Relaxed structures: Ba3SrAu4

One point defect at a time was put into Ba3SrAu4: Sr vacancy; Ba vacancy; Sr-on-Ba antisite. The perfect cell has 32 atoms. Its lattice was held, and the atoms relaxed.

A neutral Sr vacancy in Ba3SrAu4 (Im-3m), 32-atom cell, relaxed in r2SCAN:
{"group": "Fm-3m", "cell": {"a": 15.778}, "sites": [["Au", "32f", 0.124, 0.124, 0.376], ["Au", "32f", 0.1344, 0.1344, 0.1344], ["Ba", "24d", 0, 0.25, 0.25], ["Ba", "24e", 0, 0, 0.2356], ["Sr", "4b", 0, 0, 0.5], ["Sr", "8c", 0.25, 0.25, 0.25]]}

A neutral Sr vacancy in Ba3SrAu4 (Im-3m), 32-atom cell, relaxed in PBEsol:
{"group": "Fm-3m", "cell": {"a": 15.499}, "sites": [["Au", "32f", 0.1241, 0.1241, 0.3759], ["Au", "32f", 0.1342, 0.1342, 0.1342], ["Ba", "24d", 0, 0.25, 0.25], ["Ba", "24e", 0, 0, 0.236], ["Sr", "4b", 0, 0, 0.5], ["Sr", "8c", 0.25, 0.25, 0.25]]}

A neutral Ba vacancy in Ba3SrAu4 (Im-3m), 32-atom cell, relaxed in r2SCAN:
{"group": "I4/mmm", "cell": {"a": 11.157, "c": 15.778}, "sites": [["Au", "16n", 0, 0.251, 0.1226], ["Au", "16n", 0, 0.2614, 0.3685], ["Ba", "2a", 0, 0, 0], ["Ba", "4d", 0, 0.5, 0.25], ["Ba", "8f", 0.25, 0.25, 0.25], ["Ba", "8h", 0.2332, 0.2332, 0.5], ["Sr", "4c", 0, 0.5, 0], ["Sr", "4e", 0, 0, 0.2666]]}

A neutral Ba vacancy in Ba3SrAu4 (Im-3m), 32-atom cell, relaxed in PBEsol:
{"group": "I4/mmm", "cell": {"a": 10.96, "c": 15.499}, "sites": [["Au", "16n", 0, 0.2504, 0.1227], ["Au", "16n", 0, 0.2617, 0.3685], ["Ba", "2a", 0, 0, 0], ["Ba", "4d", 0, 0.5, 0.25], ["Ba", "8f", 0.25, 0.25, 0.25], ["Ba", "8h", 0.2343, 0.2343, 0.5], ["Sr", "4c", 0, 0.5, 0], ["Sr", "4e", 0, 0, 0.2647]]}

A neutral Sr-on-Ba antisite in Ba3SrAu4 (Im-3m), 32-atom cell, relaxed in r2SCAN:
{"group": "I4/mmm", "cell": {"a": 11.157, "c": 15.778}, "sites": [["Au", "16n", 0, 0.245, 0.3771], ["Au", "16n", 0, 0.2502, 0.1253], ["Ba", "2a", 0, 0, 0], ["Ba", "4d", 0, 0.5, 0.25], ["Ba", "8f", 0.25, 0.25, 0.25], ["Ba", "8h", 0.2492, 0.2492, 0.5], ["Sr", "2b", 0, 0, 0.5], ["Sr", "4c", 0, 0.5, 0], ["Sr", "4e", 0, 0, 0.252]]}

A neutral Sr-on-Ba antisite in Ba3SrAu4 (Im-3m), 32-atom cell, relaxed in PBEsol:
{"group": "I4/mmm", "cell": {"a": 10.96, "c": 15.499}, "sites": [["Au", "16n", 0, 0.2454, 0.3771], ["Au", "16n", 0, 0.25, 0.1254], ["Ba", "2a", 0, 0, 0], ["Ba", "4d", 0, 0.5, 0.25], ["Ba", "8f", 0.25, 0.25, 0.25], ["Ba", "8h", 0.2496, 0.2496, 0.5], ["Sr", "2b", 0, 0, 0.5], ["Sr", "4c", 0, 0.5, 0], ["Sr", "4e", 0, 0, 0.2515]]}
